Crystal record: LuZn4 (I4/mmm)

LuZn4 was derived from LuAg4 (I4/m) by replacing Ag by Zn.

The geometry is from r2SCAN (500 eV cutoff) under symmetry constraints. Values from the hybrid HSE03, PBEsol and the machine-learned potential PET-OMAD-S follow a separate relaxation.

Computing times, on virtual CPUs of a shared AMD EPYC server
Method | k-points | One run
r2SCAN | 11×11×11 | 46 s on 1 CPU
PBEsol | 11×11×11 | 59 s on 1 CPU
r2SCAN+rVV10 | 11×11×11 | 33 s on 1 CPU
HSE03 | 9×9×9 | 47 s on 8 CPUs
PET-OMAD-S | n/a | under 1 s on 1 CPU
One run is the wall time to compute the 5-atom cell from scratch, at fixed geometry with those k-points, plus any analysis of its bands, orbitals and charges, which differs between methods.

HSE03 tends to make a metal's bands too wide and its moments too large, so a GGA is often nearer to measurement. HSE03 is the screened hybrid HSE with about the range that was first printed for it, which is shorter than HSE06's. The density of states is a broadened average over interpolated bands, and can be 20% or more from the value at the Fermi level itself.

The crystal is tetragonal, I4/mmm (No. 139), with a = 6.090 Å, c = 4.458 Å. Its sites are Zn 8j (0.197, 1/2, 0); Lu 2a (0, 0, 0).

Property | r2SCAN | HSE03 | PBEsol | PET-OMAD-S
Formation energy (eV/atom) | −0.227 | n/a | −0.210 | −0.211
Volume per atom (Å³) | 16.53 | 17.45 | 16.25 | 16.42
Bulk modulus (GPa) | 84 | n/a | 85 | 82
Density of states at E_F (states/eV per atom) | 0.23 | 0.24 | 0.26 | n/a
Shear modulus (GPa) | 29 | n/a | 32 | 31
Debye temperature from elasticity (K) | 240 | n/a | 251 | 248
Highest phonon at Γ (cm⁻¹) | n/a | n/a | 269 | 264

It has no band gap in r2SCAN, and the states at the Fermi level are mainly Lu d and Zn p. It has none in HSE03 either.

At 0 K, PBEsol finds no imaginary vibration at the zone centre.